Relaxed structures: TaMo

In TaMo, every Ta atom was replaced by Al, Ti or Nb. Each began in the structure of TaMo, and the atoms and the lattice relaxed within its symmetry.

TaMo (C2/m), relaxed in r2SCAN (our DFT code):
{"group": "C2/m", "cell": {"a": 9.695, "b": 4.538, "c": 5.525, "beta": 124.44}, "sites": [["Mo", "2c", 0, 0, 0.5], ["Mo", "4i", 0.1736, 0.5, 0.0086], ["Ta", "2a", 0, 0, 0], ["Ta", "4i", 0.1564, 0.5, 0.4885]]}

TaMo (C2/m), relaxed in PBEsol (our DFT code):
{"group": "C2/m", "cell": {"a": 9.626, "b": 4.512, "c": 5.496, "beta": 124.6}, "sites": [["Mo", "2c", 0, 0, 0.5], ["Mo", "4i", 0.1727, 0.5, 0.0073], ["Ta", "2a", 0, 0, 0], ["Ta", "4i", 0.1578, 0.5, 0.4899]]}

TaMo (C2/m), relaxed in optPBE-vdW (VASP):
{"group": "C2/m", "cell": {"a": 9.752, "b": 4.57, "c": 5.563, "beta": 124.56}, "sites": [["Mo", "2c", 0, 0, 0.5], ["Mo", "4i", 0.1729, 0.5, 0.0078], ["Ta", "2a", 0, 0, 0], ["Ta", "4i", 0.1573, 0.5, 0.4893]]}

TaMo (C2/m), relaxed in r2SCAN+SOC (our DFT code):
{"group": "C2/m", "cell": {"a": 9.697, "b": 4.536, "c": 5.523, "beta": 124.43}, "sites": [["Mo", "2c", 0, 0, 0.5], ["Mo", "4i", 0.1736, 0.5, 0.0088], ["Ta", "2a", 0, 0, 0], ["Ta", "4i", 0.1562, 0.5, 0.4884]]}

TaMo (C2/m), relaxed in HSE06 (our DFT code):
{"group": "C2/m", "cell": {"a": 9.679, "b": 4.526, "c": 5.481, "beta": 123.84}, "sites": [["Mo", "2c", 0, 0, 0.5], ["Mo", "4i", 0.1749, 0.5, 0.0103], ["Ta", "2a", 0, 0, 0], ["Ta", "4i", 0.1547, 0.5, 0.4865]]}

TaMo (C2/m), relaxed in HSEsol (our DFT code):
{"group": "C2/m", "cell": {"a": 9.616, "b": 4.496, "c": 5.449, "beta": 123.94}, "sites": [["Mo", "2c", 0, 0, 0.5], ["Mo", "4i", 0.1745, 0.5, 0.0098], ["Ta", "2a", 0, 0, 0], ["Ta", "4i", 0.1553, 0.5, 0.487]]}

TaMo (C2/m), relaxed in vdW-DF (SIESTA):
{"group": "C2/m", "cell": {"a": 9.816, "b": 4.6, "c": 5.595, "beta": 124.48}, "sites": [["Mo", "2c", 0, 0, 0.5], ["Mo", "4i", 0.1727, 0.5, 0.0079], ["Ta", "2a", 0, 0, 0], ["Ta", "4i", 0.1571, 0.5, 0.4889]]}

AlMo (C2/m), relaxed in r2SCAN (our DFT code):
{"group": "C2/m", "cell": {"a": 8.896, "b": 4.516, "c": 5.43, "beta": 123.24}, "sites": [["Al", "2a", 0, 0, 0], ["Al", "4i", 0.162, 0.5, 0.498], ["Mo", "2c", 0, 0, 0.5], ["Mo", "4i", 0.1781, 0.5, 0.0144]]}

AlMo (C2/m), relaxed in PBEsol (our DFT code):
{"group": "C2/m", "cell": {"a": 8.869, "b": 4.499, "c": 5.404, "beta": 123.26}, "sites": [["Al", "2a", 0, 0, 0], ["Al", "4i", 0.1616, 0.5, 0.4969], ["Mo", "2c", 0, 0, 0.5], ["Mo", "4i", 0.1781, 0.5, 0.0135]]}

AlMo (C2/m), relaxed in optPBE-vdW (VASP):
{"group": "C2/m", "cell": {"a": 8.932, "b": 4.557, "c": 5.461, "beta": 123.0}, "sites": [["Al", "2a", 0, 0, 0], ["Al", "4i", 0.1618, 0.5, 0.4976], ["Mo", "2c", 0, 0, 0.5], ["Mo", "4i", 0.1779, 0.5, 0.0142]]}

AlMo (C2/m), relaxed in r2SCAN+SOC (our DFT code):
{"group": "C2/m", "cell": {"a": 8.896, "b": 4.517, "c": 5.43, "beta": 123.24}, "sites": [["Al", "2a", 0, 0, 0], ["Al", "4i", 0.1621, 0.5, 0.498], ["Mo", "2c", 0, 0, 0.5], ["Mo", "4i", 0.1781, 0.5, 0.0142]]}

AlMo (C2/m), relaxed in HSE06 (our DFT code):
{"group": "C2/m", "cell": {"a": 8.845, "b": 4.504, "c": 5.425, "beta": 123.14}, "sites": [["Al", "2a", 0, 0, 0], ["Al", "4i", 0.161, 0.5, 0.4971], ["Mo", "2c", 0, 0, 0.5], ["Mo", "4i", 0.18, 0.5, 0.017]]}

AlMo (C2/m), relaxed in HSEsol (our DFT code):
{"group": "C2/m", "cell": {"a": 8.804, "b": 4.479, "c": 5.396, "beta": 123.2}, "sites": [["Al", "2a", 0, 0, 0], ["Al", "4i", 0.161, 0.5, 0.497], ["Mo", "2c", 0, 0, 0.5], ["Mo", "4i", 0.1797, 0.5, 0.0166]]}

AlMo (C2/m), relaxed in vdW-DF (SIESTA):
{"group": "C2/m", "cell": {"a": 9.038, "b": 4.59, "c": 5.511, "beta": 123.07}, "sites": [["Al", "2a", 0, 0, 0], ["Al", "4i", 0.1616, 0.5, 0.497], ["Mo", "2c", 0, 0, 0.5], ["Mo", "4i", 0.179, 0.5, 0.0151]]}

TiMo (C2/m), relaxed in r2SCAN (our DFT code):
{"group": "C2/m", "cell": {"a": 9.547, "b": 4.463, "c": 5.443, "beta": 124.39}, "sites": [["Mo", "2c", 0, 0, 0.5], ["Mo", "4i", 0.1814, 0.5, 0.3468], ["Ti", "2a", 0, 0, 0], ["Ti", "4i", 0.1509, 0.5, 0.8182]]}

TiMo (C2/m), relaxed in PBEsol (our DFT code):
{"group": "C2/m", "cell": {"a": 9.451, "b": 4.445, "c": 5.357, "beta": 124.21}, "sites": [["Mo", "2c", 0, 0, 0.5], ["Mo", "4i", 0.1794, 0.5, 0.345], ["Ti", "2a", 0, 0, 0], ["Ti", "4i", 0.1523, 0.5, 0.8194]]}

TiMo (C2/m), relaxed in optPBE-vdW (VASP):
{"group": "C2/m", "cell": {"a": 9.583, "b": 4.512, "c": 5.401, "beta": 124.04}, "sites": [["Mo", "2c", 0, 0, 0.5], ["Mo", "4i", 0.1796, 0.5, 0.3453], ["Ti", "2a", 0, 0, 0], ["Ti", "4i", 0.1521, 0.5, 0.8193]]}

TiMo (C2/m), relaxed in r2SCAN+SOC (our DFT code):
{"group": "C2/m", "cell": {"a": 9.543, "b": 4.467, "c": 5.435, "beta": 124.32}, "sites": [["Mo", "2c", 0, 0, 0.5], ["Mo", "4i", 0.1813, 0.5, 0.3468], ["Ti", "2a", 0, 0, 0], ["Ti", "4i", 0.151, 0.5, 0.8182]]}

TiMo (C2/m), relaxed in HSE06 (our DFT code):
{"group": "C2/m", "cell": {"a": 9.519, "b": 4.441, "c": 5.433, "beta": 124.3}, "sites": [["Mo", "2c", 0, 0, 0.5], ["Mo", "4i", 0.183, 0.5, 0.3483], ["Ti", "2a", 0, 0, 0], ["Ti", "4i", 0.149, 0.5, 0.8164]]}

TiMo (C2/m), relaxed in HSEsol (our DFT code):
{"group": "C2/m", "cell": {"a": 9.431, "b": 4.513, "c": 5.191, "beta": 123.06}, "sites": [["Mo", "2c", 0, 0, 0.5], ["Mo", "4i", 0.1812, 0.5, 0.3478], ["Ti", "2a", 0, 0, 0], ["Ti", "4i", 0.1504, 0.5, 0.8168]]}

TiMo (C2/m), relaxed in vdW-DF (SIESTA):
{"group": "C2/m", "cell": {"a": 9.683, "b": 4.552, "c": 5.456, "beta": 124.06}, "sites": [["Mo", "2c", 0, 0, 0.5], ["Mo", "4i", 0.1802, 0.5, 0.346], ["Ti", "2a", 0, 0, 0], ["Ti", "4i", 0.1514, 0.5, 0.8188]]}

NbMo (C2/m), relaxed in PBEsol (our DFT code):
{"group": "C2/m", "cell": {"a": 9.615, "b": 4.516, "c": 5.497, "beta": 124.86}, "sites": [["Mo", "2c", 0, 0, 0.5], ["Mo", "4i", 0.1713, 0.5, 0.0042], ["Nb", "2a", 0, 0, 0], ["Nb", "4i", 0.1612, 0.5, 0.4941]]}

NbMo (C2/m), relaxed in optPBE-vdW (VASP):
{"group": "C2/m", "cell": {"a": 9.737, "b": 4.572, "c": 5.561, "beta": 124.78}, "sites": [["Mo", "2c", 0, 0, 0.5], ["Mo", "4i", 0.1715, 0.5, 0.0047], ["Nb", "2a", 0, 0, 0], ["Nb", "4i", 0.1608, 0.5, 0.4935]]}

NbMo (C2/m), relaxed in r2SCAN+SOC (our DFT code):
{"group": "C2/m", "cell": {"a": 9.696, "b": 4.543, "c": 5.528, "beta": 124.51}, "sites": [["Mo", "2c", 0, 0, 0.5], ["Mo", "4i", 0.172, 0.5, 0.0052], ["Nb", "2a", 0, 0, 0], ["Nb", "4i", 0.16, 0.5, 0.4927]]}

NbMo (C2/m), relaxed in HSE06 (our DFT code):
{"group": "C2/m", "cell": {"a": 9.671, "b": 4.489, "c": 5.497, "beta": 123.99}, "sites": [["Mo", "2c", 0, 0, 0.5], ["Mo", "4i", 0.1726, 0.5, 0.0063], ["Nb", "2a", 0, 0, 0], ["Nb", "4i", 0.159, 0.5, 0.4914]]}

NbMo (C2/m), relaxed in HSEsol (our DFT code):
{"group": "C2/m", "cell": {"a": 9.599, "b": 4.468, "c": 5.472, "beta": 124.25}, "sites": [["Mo", "2c", 0, 0, 0.5], ["Mo", "4i", 0.1723, 0.5, 0.0058], ["Nb", "2a", 0, 0, 0], ["Nb", "4i", 0.1594, 0.5, 0.4918]]}

NbMo (C2/m), relaxed in vdW-DF (SIESTA):
{"group": "C2/m", "cell": {"a": 9.818, "b": 4.611, "c": 5.606, "beta": 124.75}, "sites": [["Mo", "2c", 0, 0, 0.5], ["Mo", "4i", 0.1716, 0.5, 0.0049], ["Nb", "2a", 0, 0, 0], ["Nb", "4i", 0.1605, 0.5, 0.4931]]}
